Relaxed structures: Sc4InAl

In Sc4InAl, a fraction x of the Al atoms was replaced by Ga. Every composition used one cell of 12 atoms with 2 of these sites, and the atoms and the lattice relaxed.

Sc4InAl (Amm2), relaxed in MS-PBEl (VASP):
{"group": "Amm2", "cell": {"a": 6.285, "b": 5.002, "c": 8.645}, "sites": [["Al", "2a", 0, 0, 0.3338], ["In", "2b", 0.5, 0, 0.9993], ["Sc", "2a", 0, 0, 0.0003], ["Sc", "2b", 0.5, 0, 0.333], ["Sc", "4c", 0.2453, 0, 0.6668]]}

Sc8In2AlGa (Imm2), relaxed in MS-PBEl (VASP):
{"group": "Imm2", "cell": {"a": 4.98, "b": 12.54, "c": 8.615}, "sites": [["Al", "2b", 0, 0.5, 0.3323], ["Ga", "2a", 0, 0, 0.334], ["In", "4d", 0, 0.2509, 0.0004], ["Sc", "2a", 0, 0, 0.0064], ["Sc", "2b", 0, 0.5, 0.9941], ["Sc", "4d", 0, 0.1211, 0.673], ["Sc", "4d", 0, 0.2431, 0.3335], ["Sc", "4d", 0, 0.3758, 0.6597]]}
